Relaxed structures from a DFT study of Si on Hf's site in HfZrO4 (Cmmm)

They can include metastable forms and reference structures, such as a clean host or a free molecule. Learned potentials proposed many of the starting structures, and made any amorphous part.

A periodic cell (Hf23O96SiZr24, charge -2, atomic moments summing to 1.6 μB), relaxed in r2SCAN:
144
Lattice="-13.71 0 0 -6.855 -6.8707 9.7154 -6.855 6.8707 9.7154" pbc="T T T"
O -8.909 -0.001 0.001
Hf -6.855 0 0
O -4.801 0 -0.001
O -1.784 0 0.001
Zr -10.388 0 1.521
Zr -3.323 0 1.521
Hf -13.71 -0.001 3.136
O -8.932 0 3.225
Hf -6.855 0 3.229
O -4.777 0.001 3.226
O -15.755 0.001 3.274
O -11.665 0.001 3.275
O -13.71 -1.323 4.812
Zr -10.258 0 4.799
Zr -3.45 0 4.8
O -13.71 1.323 4.811
Zr -13.71 3.428 4.845
Zr -6.855 -3.443 4.87
O -10.265 -2.119 4.864
O -3.445 -2.119 4.864
O -6.855 -1.331 4.866
O -6.855 1.331 4.865
O -10.264 2.119 4.864
O -3.445 2.119 4.864
Zr -6.855 3.443 4.87
Hf -13.71 0.001 6.431
O -8.198 -3.474 6.496
O -5.512 -3.475 6.497
Hf -17.136 -3.448 6.479
O -15.055 -3.427 6.47
O -12.365 -3.428 6.47
Hf -10.284 -3.448 6.479
O -15.789 0 6.465
O -11.63 0.001 6.464
O -8.935 0 6.478
Hf -6.855 0.001 6.493
O -4.774 0 6.478
Hf -17.136 3.448 6.479
O -15.055 3.428 6.47
O -12.364 3.427 6.47
Hf -10.284 3.448 6.479
O -8.198 3.474 6.496
O -5.512 3.474 6.496
O -13.711 -5.534 8.093
O -17.155 -4.748 8.11
O -10.263 -4.748 8.11
Zr -6.855 -3.496 8.119
Zr -13.71 -3.432 8.093
O -17.129 -2.111 8.086
O -10.291 -2.111 8.086
O -13.71 -1.318 8.083
O -6.855 -1.338 8.098
Zr -17.131 0 8.075
Zr -10.289 0 8.075
O -13.71 1.319 8.083
O -6.855 1.338 8.098
O -17.128 2.111 8.086
O -10.291 2.111 8.087
Zr -13.71 3.432 8.093
Zr -6.855 3.498 8.118
O -17.156 4.748 8.11
O -10.264 4.748 8.11
O -13.71 5.534 8.093
O -6.856 -5.617 8.294
O -6.856 5.618 8.292
O -18.781 -6.87 9.714
Si -6.855 -6.867 9.713
O -19.213 -3.402 9.715
Hf -17.135 -3.424 9.715
O -15.054 -3.418 9.715
O -12.366 -3.419 9.715
Hf -10.285 -3.424 9.715
O -8.207 -3.401 9.715
O -18.476 0 9.715
O -15.789 0 9.715
Hf -13.71 0 9.715
O -11.631 0 9.715
O -8.943 0 9.715
Hf -6.855 0.001 9.716
O -19.213 3.402 9.715
Hf -17.135 3.425 9.716
O -15.054 3.419 9.716
O -12.366 3.419 9.715
Hf -10.285 3.424 9.715
O -8.206 3.403 9.715
O -20.564 -5.617 11.137
O -20.564 5.617 11.139
O -13.71 -5.534 11.338
O -17.156 -4.748 11.321
O -10.264 -4.747 11.321
Zr -20.564 -3.496 11.312
Zr -13.71 -3.432 11.338
O -17.129 -2.111 11.344
O -10.291 -2.111 11.344
O -20.564 -1.338 11.333
O -13.709 -1.318 11.348
O -20.565 1.338 11.333
O -13.71 1.319 11.348
O -17.128 2.111 11.344
O -10.291 2.111 11.344
Zr -13.71 3.432 11.338
Zr -20.564 3.498 11.313
O -17.157 4.748 11.321
O -10.264 4.748 11.321
O -13.709 5.534 11.338
Zr -17.131 0 11.355
Zr -10.289 0 11.355
O -21.908 -3.474 12.934
O -19.222 -3.474 12.935
Hf -20.565 0 12.938
O -21.908 3.474 12.935
O -19.221 3.473 12.935
Hf -17.136 -3.447 12.952
O -15.055 -3.427 12.961
O -12.365 -3.428 12.961
Hf -10.284 -3.448 12.952
O -22.645 0 12.953
O -18.485 0 12.952
O -15.789 0 12.966
Hf -13.71 0 12.999
O -11.631 0 12.966
Hf -17.136 3.448 12.952
O -15.055 3.428 12.961
O -12.364 3.428 12.961
Hf -10.284 3.448 12.952
O -23.975 -2.119 14.567
O -17.155 -2.119 14.567
O -20.564 -1.331 14.565
O -13.71 -1.322 14.619
Zr -23.969 0 14.631
Zr -17.162 0 14.632
O -20.565 1.331 14.565
O -13.71 1.323 14.619
O -23.975 2.119 14.567
O -17.155 2.12 14.567
Zr -20.565 3.443 14.56
O -22.643 -0.001 16.205
Hf -20.565 0 16.202
O -18.487 0 16.206
O -15.755 0 16.156
O -11.664 0 16.157
Hf -13.71 0 16.293
Zr -24.096 0 17.91
Zr -17.031 0 17.91

A periodic cell (Hf23O96SiZr24, charge -1, atomic moments summing to 0.8 μB), relaxed in r2SCAN:
144
Lattice="-13.71 0 0 -6.855 -6.8707 9.7154 -6.855 6.8707 9.7154" pbc="T T T"
O -11.839 0 -0.001
O -8.953 0 0.001
Hf -6.855 0 0
O -4.757 0 -0.001
O -1.871 0 0.001
Si 0.002 0.001 -0.001
Zr -10.367 0 1.573
Zr -3.344 0 1.573
Hf -13.71 -0.002 3.148
O -15.763 -0.002 3.246
O -11.656 -0.002 3.247
O -8.942 0 3.215
Hf -6.855 0 3.236
O -4.768 0.001 3.216
O -13.709 -1.319 4.807
Zr -10.264 0 4.826
Zr -3.444 0 4.826
O -13.71 1.319 4.806
Zr -6.855 -3.441 4.871
O -10.267 -2.116 4.861
O -3.442 -2.116 4.861
O -6.855 -1.328 4.865
O -6.855 1.329 4.865
O -10.266 2.116 4.86
O -3.443 2.116 4.86
Zr -6.855 3.442 4.871
Hf -13.71 0.001 6.435
O -8.196 -3.478 6.5
O -5.513 -3.479 6.5
Hf -17.137 -3.442 6.48
O -15.055 -3.428 6.469
O -12.365 -3.428 6.469
Hf -10.283 -3.442 6.48
O -15.789 0.001 6.463
O -11.63 0.001 6.462
O -8.938 -0.001 6.477
Hf -6.855 0.001 6.5
O -4.772 0 6.476
Hf -17.136 3.442 6.48
O -15.055 3.427 6.469
O -12.365 3.427 6.469
Hf -10.283 3.442 6.48
O -8.196 3.478 6.5
O -5.514 3.478 6.501
O -13.71 -5.542 8.098
O -17.145 -4.753 8.106
O -10.273 -4.753 8.106
Zr -6.855 -3.501 8.125
Zr -13.71 -3.43 8.093
O -17.128 -2.111 8.089
O -10.292 -2.111 8.089
O -13.71 -1.318 8.081
O -6.855 -1.341 8.099
Zr -17.131 0 8.086
Zr -10.288 0 8.087
O -13.71 1.318 8.082
O -6.855 1.342 8.099
O -17.128 2.111 8.089
O -10.291 2.111 8.089
Zr -13.71 3.431 8.093
Zr -6.855 3.503 8.125
O -17.146 4.753 8.106
O -10.273 4.753 8.106
O -13.71 5.542 8.098
O -6.855 -5.634 8.315
O -6.855 5.635 8.315
O -19.209 -3.408 9.716
Hf -17.133 -3.426 9.715
O -15.053 -3.422 9.716
O -12.367 -3.422 9.716
Hf -10.286 -3.426 9.716
O -8.21 -3.408 9.716
O -18.476 0 9.715
O -15.787 0 9.715
Hf -13.71 0 9.715
O -11.633 0 9.716
O -8.943 0 9.716
Hf -6.855 0 9.716
O -19.209 3.408 9.715
Hf -17.133 3.426 9.715
O -15.053 3.423 9.715
O -12.367 3.422 9.715
Hf -10.287 3.427 9.716
O -8.21 3.408 9.716
O -20.563 -5.635 11.116
O -20.563 5.634 11.116
O -13.71 -5.542 11.333
O -17.147 -4.753 11.325
O -10.273 -4.753 11.325
Zr -20.564 -3.503 11.306
Zr -13.71 -3.43 11.338
O -17.128 -2.111 11.342
O -10.292 -2.111 11.342
O -20.565 -1.342 11.332
O -13.71 -1.318 11.349
Zr -17.131 0 11.344
Zr -10.288 0 11.344
O -20.565 1.341 11.332
O -13.71 1.318 11.35
O -17.128 2.111 11.342
O -10.291 2.111 11.342
Zr -13.71 3.43 11.338
Zr -20.564 3.501 11.306
O -17.147 4.753 11.325
O -10.274 4.753 11.325
O -13.71 5.542 11.333
O -21.906 -3.478 12.93
O -19.223 -3.477 12.931
Hf -20.565 -0.001 12.931
O -21.906 3.479 12.931
O -19.223 3.477 12.931
Hf -17.136 -3.441 12.951
O -15.055 -3.427 12.962
O -12.365 -3.427 12.962
Hf -10.283 -3.442 12.951
O -22.648 0 12.955
O -18.482 0.001 12.954
O -15.789 -0.001 12.969
Hf -13.71 -0.001 12.995
O -11.631 -0.001 12.968
Hf -17.137 3.442 12.951
O -15.055 3.428 12.962
O -12.365 3.428 12.962
Hf -10.283 3.442 12.951
Zr -20.565 -3.442 14.56
O -23.977 -2.116 14.571
O -17.153 -2.116 14.571
O -20.564 -1.329 14.565
O -13.71 -1.319 14.625
Zr -23.975 0 14.604
Zr -17.155 0 14.605
O -20.565 1.328 14.566
O -13.71 1.319 14.623
O -23.977 2.116 14.57
O -17.152 2.116 14.57
Zr -20.565 3.441 14.56
O -22.652 0 16.215
Hf -20.564 0 16.195
O -18.478 0 16.215
O -15.764 0.003 16.184
O -11.656 0.003 16.185
Hf -13.71 0.002 16.282
Zr -24.075 0 17.857
Zr -17.051 0 17.858

A periodic cell (Hf23O96SiZr24, charge +1, atomic moments summing to 0.9 μB), relaxed in r2SCAN:
144
Lattice="-13.71 0 0 -6.855 -6.8707 9.7154 -6.855 6.8707 9.7154" pbc="T T T"
O -11.847 0.001 0.001
O -8.981 0 0
Hf -6.856 0 0
O -4.729 0 0
Si 0.001 0 0
Zr -10.327 0 1.616
Zr -3.385 0 1.616
O -15.774 0.001 3.231
Hf -13.711 -0.002 3.177
O -11.647 0.001 3.23
O -8.954 0 3.212
Hf -6.856 0 3.236
O -4.757 0 3.213
O -13.71 -1.312 4.802
O -13.711 1.312 4.803
Zr -13.71 3.428 4.847
Zr -6.855 -3.441 4.868
O -10.269 -2.113 4.862
O -3.443 -2.113 4.862
O -6.855 -1.325 4.862
Zr -10.273 0 4.862
Zr -3.438 0 4.863
O -6.856 1.326 4.862
O -10.267 2.113 4.862
O -3.444 2.113 4.862
Zr -6.855 3.443 4.868
O -8.195 -3.482 6.5
O -5.515 -3.484 6.5
Hf -17.137 -3.44 6.479
O -15.056 -3.43 6.468
O -12.365 -3.431 6.468
Hf -10.283 -3.44 6.478
O -15.789 0 6.464
Hf -13.71 0 6.452
O -11.632 0.001 6.463
O -8.938 0 6.475
Hf -6.855 0.001 6.49
O -4.773 0 6.476
Hf -17.137 3.441 6.479
O -15.056 3.43 6.468
O -12.364 3.43 6.469
Hf -10.284 3.44 6.479
O -8.195 3.485 6.501
O -5.515 3.485 6.501
O -13.711 -5.55 8.099
O -17.146 -4.763 8.107
O -10.273 -4.763 8.107
Zr -6.856 -3.47 8.122
Zr -13.71 -3.428 8.092
O -17.131 -2.113 8.089
O -10.29 -2.113 8.089
O -13.71 -1.319 8.082
O -6.855 -1.337 8.097
Zr -17.132 0 8.095
Zr -10.289 0 8.095
O -13.711 1.319 8.082
O -6.856 1.338 8.098
O -17.13 2.113 8.089
O -10.29 2.113 8.089
Zr -13.71 3.428 8.093
Zr -6.856 3.47 8.123
O -17.146 4.763 8.107
O -10.274 4.763 8.107
O -13.71 5.549 8.099
O -6.855 -5.646 8.333
O -6.854 5.647 8.338
O -19.212 -3.41 9.715
Hf -17.13 -3.425 9.716
O -15.053 -3.426 9.715
O -12.367 -3.426 9.716
Hf -10.29 -3.425 9.715
O -8.208 -3.409 9.715
O -18.478 0 9.715
O -15.789 0 9.715
Hf -13.71 0 9.715
O -11.631 0.001 9.715
O -8.942 0 9.715
Hf -6.855 0 9.716
O -19.212 3.409 9.715
Hf -17.13 3.425 9.715
O -15.053 3.427 9.715
O -12.367 3.426 9.716
Hf -10.29 3.425 9.715
O -8.208 3.409 9.715
O -8.718 6.87 9.714
O -20.566 -5.647 11.093
O -20.565 5.646 11.097
O -13.711 -5.549 11.332
O -17.146 -4.763 11.324
O -10.274 -4.763 11.323
Zr -20.565 -3.471 11.308
Zr -13.71 -3.428 11.338
O -17.131 -2.113 11.341
O -10.29 -2.113 11.342
O -20.565 -1.338 11.333
O -13.71 -1.319 11.349
Zr -17.131 0 11.336
Zr -10.289 0 11.336
O -20.566 1.337 11.333
O -13.71 1.319 11.349
O -17.13 2.113 11.341
O -10.29 2.113 11.341
Zr -13.71 3.428 11.338
Zr -20.565 3.471 11.308
O -17.147 4.763 11.324
O -10.274 4.763 11.324
O -13.71 5.55 11.332
O -21.905 -3.485 12.93
O -19.225 -3.484 12.93
Hf -20.565 0 12.941
O -21.905 3.484 12.93
O -19.225 3.483 12.931
Hf -17.137 -3.44 12.952
O -15.056 -3.429 12.962
O -12.364 -3.43 12.962
Hf -10.284 -3.441 12.952
O -22.647 0 12.955
O -18.483 0.001 12.955
O -15.789 0 12.967
Hf -13.71 0 12.979
O -11.632 0 12.967
Hf -17.137 3.44 12.952
O -15.056 3.431 12.962
O -12.364 3.43 12.962
Hf -10.283 3.44 12.952
O -23.977 -2.113 14.568
O -17.154 -2.113 14.569
O -20.565 -1.326 14.569
O -13.71 -1.312 14.628
Zr -23.982 0 14.569
Zr -17.148 0 14.568
O -20.566 1.326 14.569
O -13.71 1.313 14.629
O -23.977 2.113 14.569
O -17.151 2.113 14.569
Zr -20.565 3.441 14.563
O -22.664 0 16.219
Hf -20.565 0 16.194
O -18.467 0 16.218
O -15.774 -0.001 16.2
O -11.646 -0.001 16.2
Hf -13.711 0.003 16.254
Zr -24.037 0 17.816
Zr -17.095 0 17.815

A periodic cell (Hf23O96SiZr24, charge +3, atomic moments summing to 0.9 μB), relaxed in r2SCAN:
144
Lattice="-13.71 0 0 -6.855 -6.8707 9.7154 -6.855 6.8707 9.7154" pbc="T T T"
O -9.015 0.001 0.019
Hf -6.837 -0.005 0.015
Zr -3.419 -0.007 1.637
Zr -10.157 0.017 1.767
O -15.738 -0.004 3.213
Hf -6.79 -0.007 3.25
O -4.733 -0.008 3.232
Hf -13.688 -0.076 3.328
O -11.615 -0.07 3.262
O -8.909 0.002 3.283
O -13.685 1.285 4.813
O -17.14 -2.117 4.874
O -10.265 -2.109 4.877
O -13.698 -1.332 4.887
O -6.831 -1.343 4.86
Zr -17.112 -0.004 4.883
Zr -10.3 0 4.935
O -6.83 1.304 4.873
O -17.127 2.107 4.87
O -10.277 2.109 4.862
Zr -13.702 3.431 4.857
Zr -6.845 3.412 4.864
O -15.057 -3.456 6.476
O -8.192 -3.498 6.498
O -5.52 -3.524 6.515
Hf -17.146 -3.445 6.479
O -12.365 -3.448 6.478
Hf -10.282 -3.441 6.482
O -15.775 0.005 6.481
Hf -13.708 0.007 6.527
O -11.629 0.002 6.506
O -8.922 -0.011 6.491
Hf -6.84 -0.047 6.476
O -4.754 -0.014 6.474
Hf -17.132 3.435 6.474
O -15.048 3.435 6.474
O -12.362 3.428 6.474
Hf -10.272 3.436 6.486
O -8.183 3.461 6.498
O -5.504 3.473 6.498
O -13.735 -5.569 8.096
O -17.149 -4.804 8.123
O -10.274 -4.77 8.106
Zr -6.875 -3.516 8.131
Zr -13.708 -3.44 8.102
O -17.126 -2.128 8.095
O -10.267 -2.121 8.1
O -6.851 -1.369 8.108
O -13.708 -1.324 8.102
Zr -17.125 -0.003 8.106
Zr -10.265 -0.006 8.119
O -13.706 1.322 8.111
O -6.835 1.309 8.086
O -17.131 2.123 8.093
O -10.273 2.11 8.097
Zr -13.704 3.431 8.104
Zr -6.841 3.391 8.104
O -17.153 4.803 8.117
O -10.276 4.766 8.106
O -13.732 5.558 8.096
O -6.957 -5.713 8.297
O -6.821 5.593 8.288
O -8.823 -6.86 9.7
O -15.048 -3.452 9.724
O -12.358 -3.45 9.716
O -19.209 -3.441 9.712
Hf -17.119 -3.433 9.721
Hf -10.277 -3.439 9.721
O -18.476 0.003 9.713
O -15.784 0.001 9.719
Hf -13.703 -0.006 9.735
O -11.616 -0.004 9.721
O -8.912 -0.004 9.718
Hf -6.836 -0.01 9.679
O -19.212 3.421 9.723
Hf -17.123 3.436 9.718
O -15.052 3.442 9.721
O -12.364 3.439 9.72
Hf -10.288 3.427 9.717
O -8.197 3.42 9.71
O -11.605 6.867 9.714
O -8.185 -3.448 9.759
O -19.477 -6.375 10.408
O -20.722 5.681 11.008
O -20.278 -5.563 11.326
O -13.716 -5.565 11.345
O -17.157 -4.777 11.342
O -10.276 -4.778 11.33
Zr -13.692 -3.442 11.34
Zr -20.51 -3.299 11.331
O -17.135 -2.114 11.335
O -10.264 -2.12 11.345
O -20.535 -1.29 11.337
O -13.7 -1.332 11.343
Zr -17.138 0.01 11.327
Zr -10.256 -0.003 11.314
O -20.557 1.326 11.331
O -17.137 2.13 11.346
O -10.267 2.112 11.343
Zr -20.559 3.361 11.308
Zr -13.707 3.426 11.344
O -17.176 4.805 11.306
O -10.272 4.766 11.328
O -13.717 5.551 11.342
O -13.705 1.314 11.35
O -21.874 -3.518 12.91
Hf -10.267 -3.451 12.95
O -15.773 -0.006 12.944
Hf -13.708 -0.017 12.946
O -11.627 -0.007 12.926
O -21.894 3.508 12.929
O -19.234 3.528 12.926
O -12.35 -3.453 12.962
O -19.204 -3.402 12.967
Hf -17.123 -3.418 12.968
O -15.042 -3.438 12.964
O -22.631 0.001 12.954
Hf -20.544 0.017 12.98
O -18.465 0.002 12.962
O -15.057 3.44 12.964
O -12.362 3.43 12.965
Hf -10.284 3.439 12.952
Hf -17.139 3.455 12.959
Zr -10.323 -0.004 14.496
O -23.967 -2.114 14.562
O -17.119 -2.107 14.581
O -20.545 -1.328 14.566
O -13.677 -1.323 14.61
Zr -17.079 0.004 14.551
O -20.529 1.326 14.573
O -13.684 1.295 14.605
O -23.977 2.105 14.563
O -17.146 2.118 14.556
Zr -20.57 3.42 14.58
Zr -13.708 3.424 14.586
O -22.58 0 16.099
Hf -20.478 -0.01 16.189
O -18.442 0.003 16.186
O -15.75 -0.017 16.208
Hf -13.665 -0.002 16.178
O -11.582 0.003 16.234
Zr -23.752 0.002 17.647
Zr -17.141 0.002 17.78
Si -14.043 -0.15 19.169

A periodic cell (Hf11O48SiZr12, charge +3, net moment 1 μB), relaxed in HSE06:
72
Lattice="6.855 -6.8707 0 -6.855 -6.8707 0 0 0 -9.7154" pbc="T T T"
O -1.322 -10.307 -9.681
O -2.151 -6.871 -9.704
O -1.329 -3.474 -9.712
O -5.639 -6.503 -9.085
O 0.239 -12.574 -8.351
O -0.153 -1.22 -8.432
Zr 0.054 -10.195 -8.116
O 3.426 -8.967 -8.109
O -3.462 -8.934 -8.126
O 0.022 -8.192 -8.1
Zr 3.427 -6.865 -8.104
O 0.001 -5.573 -8.102
O -3.438 -4.778 -8.102
O 3.423 -4.764 -8.105
Zr 0.016 -3.552 -8.12
Zr -3.325 -6.85 -8.003
O -1.305 -10.389 -6.526
Hf -3.422 -10.298 -6.49
O 1.338 -10.343 -6.483
Hf 3.439 -10.288 -6.48
O -4.768 -6.9 -6.478
O -2.08 -6.868 -6.473
O 2.136 -6.875 -6.489
O 4.827 -6.861 -6.527
O -1.31 -3.37 -6.505
O 1.326 -3.364 -6.506
Hf 0.064 -6.878 -6.449
Hf 0.014 -0.051 -6.38
O 0.029 -12.465 -4.859
Zr -0.003 -10.317 -4.859
O -3.389 -8.966 -4.865
O 3.418 -8.97 -4.854
O 0.037 -8.219 -4.865
Zr -3.488 -6.867 -4.871
Zr 3.499 -6.864 -4.872
O 0.047 -5.547 -4.869
O -3.4 -4.772 -4.871
O 3.41 -4.76 -4.872
Zr 0 -3.454 -4.854
O 0.028 -1.315 -4.824
O -2.026 -6.869 -3.317
O 2.152 -6.873 -3.252
O -1.329 -10.362 -3.237
O 1.315 -10.398 -3.218
Hf 3.42 -10.309 -3.242
Hf -6.815 -6.858 -3.169
O -4.723 -6.862 -3.187
Hf 0.101 -6.895 -3.249
O 4.815 -6.875 -3.243
O -1.325 -3.41 -3.23
O 1.324 -3.386 -3.222
Hf 3.421 -3.432 -3.247
Zr -3.184 -6.865 -1.77
Zr 3.455 -6.865 -1.653
Zr -0.025 -10.371 -1.598
O 3.45 -8.975 -1.628
O -3.441 -8.931 -1.605
O -0.027 -8.219 -1.632
O -0.009 -5.555 -1.627
O -3.441 -4.806 -1.605
O 3.444 -4.761 -1.625
Zr -0.004 -3.436 -1.607
O -0.112 -12.553 -1.411
O -0.002 -1.238 -1.407
Si 6.544 -6.96 -0.203
Hf -3.421 -10.302 -0.005
O 1.339 -10.284 -0.025
Hf 0.034 -6.887 -0.041
O 2.124 -6.871 -0.023
O 4.888 -6.867 -0.009
O 1.335 -3.455 0
Hf -3.418 -3.431 -0.009

A periodic cell (Hf11O48SiZr12, charge +2), relaxed in HSE06:
72
Lattice="6.855 -6.8707 0 -6.855 -6.8707 0 0 0 -9.7154" pbc="T T T"
O -1.332 -10.321 -9.677
O -2.175 -6.856 -9.71
O 4.911 -6.861 -9.705
O -5.468 -6.465 -9.217
O 0.301 -12.629 -8.472
O -0.176 -1.272 -8.321
Zr 0.043 -10.173 -8.124
O 3.422 -8.967 -8.107
O -3.474 -8.935 -8.125
O 0.011 -8.178 -8.107
Zr 3.442 -6.866 -8.1
O -0.014 -5.535 -8.099
O -3.432 -4.762 -8.091
O 3.42 -4.761 -8.102
Zr -0.021 -3.395 -8.131
Zr -3.385 -6.838 -8.037
O -1.318 -10.383 -6.536
O 1.329 -10.356 -6.5
Hf -3.435 -10.297 -6.494
Hf 3.431 -10.288 -6.478
O -4.783 -6.894 -6.476
O -2.111 -6.855 -6.492
O 2.126 -6.868 -6.493
Hf 0.039 -6.836 -6.469
O 4.807 -6.827 -6.503
O -1.328 -3.387 -6.474
O 1.315 -3.354 -6.501
Hf -0.002 -0.177 -6.456
O 0.023 -12.487 -4.872
Zr -0.009 -10.367 -4.874
O -3.396 -8.961 -4.87
O 3.406 -8.962 -4.859
O 0.025 -8.232 -4.888
Zr -3.489 -6.86 -4.887
Zr 3.47 -6.853 -4.867
O -3.415 -4.766 -4.861
O 3.394 -4.75 -4.865
O 0.039 -5.558 -4.848
Zr -0.001 -3.473 -4.848
O 0.014 -1.341 -4.83
O -2.043 -6.874 -3.305
Hf 0.03 -13.706 -3.162
O -1.335 -10.364 -3.241
O 1.309 -10.387 -3.221
Hf -3.436 -10.291 -3.247
Hf 3.413 -10.29 -3.241
Hf 0.099 -6.955 -3.245
O -4.729 -6.872 -3.199
O 2.15 -6.879 -3.229
O 4.805 -6.884 -3.249
O -1.334 -3.403 -3.229
O 1.325 -3.382 -3.219
Zr -3.217 -6.855 -1.766
O -0.014 -5.557 -1.651
Zr -0.032 -10.415 -1.593
O 3.451 -8.968 -1.62
O -3.449 -8.93 -1.603
O -0.038 -8.222 -1.607
Zr 3.494 -6.859 -1.632
O -3.452 -4.793 -1.622
O 3.448 -4.755 -1.63
Zr -0.008 -3.428 -1.605
O -0.11 -12.561 -1.423
O -0.001 -1.251 -1.355
Si 6.604 -7.022 -0.071
O 1.332 -10.27 -0.025
O 2.134 -6.857 -0.021
Hf 0.031 -6.825 -0.027
O -1.348 -3.497 -0.022
O 1.327 -3.47 -0.004
Hf -3.429 -3.437 -0.008
Hf 3.419 -3.432 -0.002

A periodic cell (Hf11O48SiZr12, charge +1, net moment 1 μB), relaxed in HSE06:
72
Lattice="6.855 -6.8707 0 -6.855 -6.8707 0 0 0 -9.7154" pbc="T T T"
O 0.017 -12.525 -8.35
O 0.019 -1.22 -8.347
Zr 0.004 -10.361 -8.124
O -3.442 -8.979 -8.093
O 3.46 -8.956 -8.116
O -0.004 -8.214 -8.099
Zr -3.501 -6.872 -8.112
O -0.004 -5.531 -8.099
O -3.442 -4.765 -8.093
O 3.46 -4.788 -8.116
Zr 0.005 -3.378 -8.125
Zr 3.348 -6.872 -8.038
O -1.323 -10.377 -6.496
O 1.334 -10.358 -6.494
Hf -3.42 -10.309 -6.482
O -4.8 -6.872 -6.476
O -2.142 -6.871 -6.501
Hf -0.06 -6.871 -6.487
O 2.085 -6.872 -6.477
O 4.754 -6.872 -6.492
Hf 6.836 -6.872 -6.544
Hf -3.419 -3.434 -6.482
O -1.323 -3.367 -6.495
O 1.334 -3.385 -6.494
O -0.018 -12.44 -4.859
Zr 0.005 -10.331 -4.86
O -3.394 -8.983 -4.859
O 3.396 -8.971 -4.859
O -0.027 -8.208 -4.859
Zr -3.45 -6.872 -4.86
Zr 3.457 -6.872 -4.86
O -0.027 -5.536 -4.859
O -3.394 -4.76 -4.859
O 3.395 -4.773 -4.859
Zr 0.005 -3.412 -4.859
O -0.018 -1.303 -4.859
O -1.323 -10.376 -3.223
O 1.333 -10.359 -3.225
Hf -3.419 -10.308 -3.237
O -4.799 -6.872 -3.242
O -2.143 -6.872 -3.217
Hf -0.059 -6.874 -3.231
O 2.086 -6.872 -3.241
O 4.754 -6.871 -3.227
Hf 6.837 -6.872 -3.176
Hf -3.419 -3.435 -3.236
O -1.323 -3.368 -3.223
O 1.334 -3.385 -3.224
Zr 3.349 -6.871 -1.681
Zr 0.004 -10.367 -1.593
O -3.443 -8.979 -1.625
O 3.461 -8.956 -1.602
O -0.004 -8.213 -1.619
Zr -3.501 -6.872 -1.608
O -0.004 -5.53 -1.619
O -3.443 -4.765 -1.625
O 3.461 -4.787 -1.603
Zr 0.004 -3.382 -1.593
O 0.019 -12.522 -1.372
O 0.017 -1.219 -1.369
Hf -3.424 -10.292 -0.001
O -1.334 -10.28 -0.001
O 1.345 -10.275 -0.001
Si -6.711 -6.872 -0.003
O -4.93 -6.872 -0.001
O -2.155 -6.872 -0.001
Hf -0.038 -6.872 -0.002
O 2.131 -6.872 -0.001
O 5.076 -6.872 -0.002
Hf -3.424 -3.451 -0.001
O -1.334 -3.464 -0.001
O 1.344 -3.469 -0.001

A periodic cell (Hf11O48SiZr12), relaxed in HSE06:
72
Lattice="6.855 -6.8707 0 -6.855 -6.8707 0 0 0 -9.7154" pbc="T T T"
O -0.001 -12.511 -8.32
O -0.004 -1.232 -8.314
Zr -0.003 -10.379 -8.126
O -3.447 -8.977 -8.097
O 3.441 -8.977 -8.097
O -0.004 -8.218 -8.104
Zr -3.519 -6.873 -8.119
Zr 3.51 -6.872 -8.117
O -0.003 -5.526 -8.104
O -3.449 -4.767 -8.098
O 3.44 -4.767 -8.098
Zr -0.003 -3.368 -8.124
O -1.329 -10.367 -6.492
O 1.322 -10.365 -6.492
Hf 3.424 -10.307 -6.483
O -4.786 -6.871 -6.468
O -2.118 -6.872 -6.507
Hf -0.003 -6.873 -6.503
O 2.11 -6.872 -6.505
O 4.778 -6.869 -6.468
O -1.33 -3.379 -6.492
O 1.323 -3.379 -6.492
Hf 3.424 -3.438 -6.483
Hf -0.006 -0.005 -6.527
O -0.002 -12.435 -4.858
Zr -0.004 -10.319 -4.859
O -3.396 -8.98 -4.86
O 3.389 -8.979 -4.859
O -0.004 -8.209 -4.859
Zr -3.395 -6.872 -4.861
Zr 3.388 -6.871 -4.858
O -0.004 -5.534 -4.859
O -3.397 -4.764 -4.859
O 3.389 -4.764 -4.859
Zr -0.004 -3.426 -4.859
O -0.003 -1.308 -4.861
O -4.786 -6.874 -3.251
O 4.778 -6.872 -3.251
O -1.33 -10.365 -3.226
O 1.323 -10.366 -3.226
Hf 3.424 -10.306 -3.235
O -2.118 -6.871 -3.212
Hf -0.002 -6.871 -3.214
O 2.11 -6.872 -3.213
Hf 6.851 -6.869 -3.192
O -1.33 -3.378 -3.227
O 1.322 -3.376 -3.226
Hf 3.424 -3.438 -3.235
Zr -0.005 -10.374 -1.593
O -3.446 -8.977 -1.621
O 3.442 -8.976 -1.621
O -0.005 -8.218 -1.615
Zr -3.516 -6.872 -1.602
Zr 3.512 -6.871 -1.6
O -0.004 -5.525 -1.614
O -3.448 -4.766 -1.62
O 3.44 -4.767 -1.621
Zr -0.004 -3.364 -1.593
O -0.003 -12.512 -1.403
O -0.006 -1.231 -1.399
O -1.344 -10.289 -0.002
O 1.337 -10.287 -0.002
Hf 3.424 -10.307 -0.001
O -4.954 -6.873 -0.002
O -2.156 -6.871 -0.001
Hf -0.002 -6.871 -0.002
O 2.152 -6.873 -0.002
O 4.945 -6.871 -0.001
Si 6.854 -6.87 -0.003
O -1.343 -3.456 -0.001
O 1.336 -3.454 -0.001
Hf 3.424 -3.437 -0.002
